Relaxed structures: Cu4GaTe5

Films of Cu4GaTe5 with (11-20) faces were cut to different thicknesses. Each has the bulk's composition, and bare surfaces. Indices refer to the conventional cell of the ordered crystal (R3m). The in-plane lattice was held at the bulk's, and all atoms relaxed.

Cu4GaTe5 (R3m), relaxed in PBEsol:
{"group": "R3m", "cell": {"a": 4.15, "c": 50.718}, "sites": [["Cu", "3a", 0, 0, 0.0002], ["Cu", "3a", 0, 0, 0.1945], ["Cu", "3a", 0, 0, 0.3982], ["Cu", "3a", 0, 0, 0.7965], ["Ga", "3a", 0, 0, 0.5922], ["Te", "3a", 0, 0, 0.1447], ["Te", "3a", 0, 0, 0.3487], ["Te", "3a", 0, 0, 0.5413], ["Te", "3a", 0, 0, 0.7469], ["Te", "3a", 0, 0, 0.9497]]}

The (11-20) surface of Cu4GaTe5 (R3m), 4.2 Å film, relaxed in r2SCAN:
20
Lattice="17.251 0.0063 0 -1.017 7.1737 0 0 0 15.0781" pbc="T T F"
Te 2.8 3.219 6.056
Te 5.108 7.135 6.068
Te 8.43 3.837 6.18
Te 16.225 0.917 6.791
Cu 0.448 2.909 6.946
Ga 4.386 1.625 7.504
Cu 7.122 1.953 7.546
Ga 3.831 5.187 7.511
Cu 6.713 5.367 7.474
Te 11.705 6.014 7.452
Cu 13.846 1.132 7.645
Cu 13.485 4.159 7.583
Cu 9.188 5.774 7.645
Cu 9.621 2.179 7.657
Te 15.949 4.584 7.663
Cu -0.164 6.844 7.821
Te 11.957 2.469 8.493
Te 2.173 6.837 8.834
Te 8.66 0.184 8.874
Te 5.467 3.59 9.048

The (11-20) surface of Cu4GaTe5 (R3m), 4.2 Å film, relaxed in PBEsol:
20
Lattice="17.0711 0 0 -1.009 7.1173 0 0 0 15.0781" pbc="T T F"
Te 5.087 7.089 6.011
Te 2.776 3.178 6.07
Te 8.199 3.829 6.145
Te 15.997 0.888 6.803
Cu 0.475 2.802 6.992
Cu 6.58 5.409 7.439
Ga 4.382 1.61 7.494
Cu 7.006 1.921 7.53
Ga 3.828 5.154 7.486
Cu 9.482 2.256 7.614
Cu 13.398 4.037 7.601
Te 11.598 5.903 7.564
Cu 13.658 1.116 7.709
Te 15.832 4.524 7.678
Cu 9.087 5.665 7.653
Cu -0.155 6.83 7.79
Te 11.771 2.46 8.537
Te 8.623 0.221 8.839
Te 2.157 6.781 8.809
Te 5.505 3.583 9.027

The (11-20) surface of Cu4GaTe5 (R3m), 8.3 Å film, relaxed in r2SCAN:
40
Lattice="17.251 0.0063 0 -1.017 7.1737 0 0 0 19.2283" pbc="T T F"
Te 6.556 0.011 5.97
Te 9.624 2.302 6.07
Te 2.364 3.986 6.296
Te 16.214 1.341 6.49
Te 11.951 5.511 6.584
Cu 13.951 0.547 7.094
Cu 7.391 2.126 7.139
Cu 0.008 3.52 7.093
Cu 9.66 4.576 7.051
Ga 3.529 6.218 7.166
Cu 5.976 5.997 8.213
Cu 17.054 0.046 8.441
Ga 3.372 2.878 8.44
Cu 10.034 1.581 8.454
Cu 13.139 4.394 8.465
Te 2.643 0.291 8.573
Te 15.687 4.695 8.64
Te 8.616 6.213 8.619
Te 12.573 1.892 8.674
Te 5.886 3.444 8.688
Te 5.378 7.03 10.542
Te 16.195 1.109 10.59
Te 9.125 2.625 10.608
Te 12.065 5.48 10.553
Te 2.135 3.878 10.658
Cu 13.647 0.808 10.763
Cu 16.544 3.634 10.789
Cu 9.526 5.168 10.772
Ga 2.865 6.465 10.791
Cu 6.485 2.41 11.017
Ga 4.039 2.631 12.065
Cu 13.442 4.135 12.133
Cu 6.885 5.712 12.09
Cu -0.499 7.11 12.137
Cu 10.17 0.989 12.177
Te 12.462 1.925 12.645
Te 15.704 4.931 12.739
Te 2.874 0.4 12.935
Te 9.118 5.888 13.157
Te 6.049 3.598 13.259

The (11-20) surface of Cu4GaTe5 (R3m), 8.3 Å film, relaxed in PBEsol:
40
Lattice="17.0711 0 0 -1.009 7.1173 0 0 0 19.2283" pbc="T T F"
Te 9.551 2.144 5.996
Te 6.558 0.276 6.086
Te 2.32 4.034 6.267
Te 16.024 1.258 6.58
Te 11.666 5.338 6.729
Cu 0.029 3.437 7.095
Cu 13.804 0.366 7.196
Cu 7.452 2.411 7.232
Ga 3.539 6.235 7.226
Cu 9.405 4.265 7.25
Cu 5.892 6.074 8.233
Cu 9.928 1.551 8.416
Ga 3.308 2.914 8.403
Cu 13.033 4.288 8.497
Cu 15.987 7.111 8.479
Te 2.58 0.333 8.605
Te 12.453 1.816 8.703
Te 5.812 3.577 8.712
Te 15.55 4.617 8.651
Te 8.508 6.121 8.682
Te 6.314 0.018 10.516
Te 9.011 2.562 10.549
Te 11.946 5.377 10.532
Te 16.051 1.057 10.577
Te 2.076 3.891 10.619
Cu 13.533 0.734 10.745
Cu 16.494 3.551 10.748
Cu 9.421 5.109 10.816
Ga 2.801 6.472 10.82
Cu 6.395 2.515 10.995
Cu 9.904 0.701 11.979
Ga 4.041 2.674 12.001
Cu 13.301 3.911 12.019
Cu 6.942 5.966 11.999
Cu -0.479 6.988 12.128
Te 12.161 1.776 12.514
Te 15.516 4.809 12.646
Te 2.819 0.472 12.957
Te 6.049 3.831 13.144
Te 9.04 5.699 13.236
